Relaxed structures: KScTi2O6

In KScTi2O6, every Ti atom was replaced by Zr, Sn or Hf. Each began in the structure of KScTi2O6, and the atoms and the lattice relaxed within its symmetry.

KScSn2O6 (Amm2), held on the lattice of KScTi2O6, relaxed in r2SCAN (VASP):
{"group": "Amm2", "cell": {"a": 7.657, "b": 5.44, "c": 5.687}, "sites": [["K", "2a", 0, 0, 0.9961], ["O", "2a", 0, 0, 0.4951], ["O", "2b", 0.5, 0, 0.4597], ["O", "8f", 0.2873, 0.235, 0.2282], ["Sc", "2b", 0.5, 0, 0.0964], ["Sn", "4c", 0.2484, 0, 0.4999]]}
